Relaxed structures: Sn2GePb

Films of Sn2GePb with (11-20) faces were cut to different thicknesses. Each has the bulk's composition, and bare surfaces. The in-plane lattice was held at the bulk's, and all atoms relaxed.

The (11-20) surface of Sn2GePb (P3m1), 4.5 Å film, relaxed in PBEsol (VASP):
8
Lattice="7.5227 0 0 0 7.7972 0 0 0 15.2493" pbc="T T F"
Sn 6.826 6.856 5.987
Ge 3.143 0.984 6.36
Sn 4.37 6.664 7.385
Pb 0.706 1.091 7.549
Pb 0.706 4.989 7.7
Sn 4.37 2.765 7.864
Ge 3.143 4.882 8.89
Sn 6.826 2.957 9.263

The (11-20) surface of Sn2GePb (P3m1), 6.7 Å film, relaxed in PBEsol (VASP):
12
Lattice="7.5227 0 0 0 7.7972 0 0 0 17.4986" pbc="T T F"
Sn 6.874 6.215 6.029
Ge 3.314 1.414 6.257
Pb 0.721 0.883 7.025
Sn 4.353 6.923 7.194
Sn 3.984 2.301 8.749
Sn 6.805 2.908 8.749
Ge 3.24 5.024 8.749
Pb 0.584 5.681 8.749
Sn 4.353 6.923 10.304
Pb 0.721 0.883 10.474
Ge 3.314 1.414 11.242
Sn 6.874 6.215 11.469

The (11-20) surface of Sn2GePb (P3m1), 9.0 Å film, relaxed in PBEsol (VASP):
16
Lattice="7.5227 0 0 0 7.7972 0 0 0 19.7479" pbc="T T F"
Sn 6.836 5.588 6.626
Ge 3.987 1.764 6.734
Sn 6.567 2.72 7.406
Pb 1.334 7.782 7.518
Sn 4.727 7.169 7.829
Ge 2.702 5.583 8.918
Sn 4.042 3.25 9
Pb 7.418 5.13 9.616
Pb 7.418 1.232 10.132
Sn 4.042 7.148 10.748
Ge 2.702 1.684 10.83
Sn 4.727 3.271 11.919
Pb 1.334 3.884 12.23
Sn 6.567 6.618 12.342
Ge 3.987 5.663 13.014
Sn 6.836 1.689 13.122
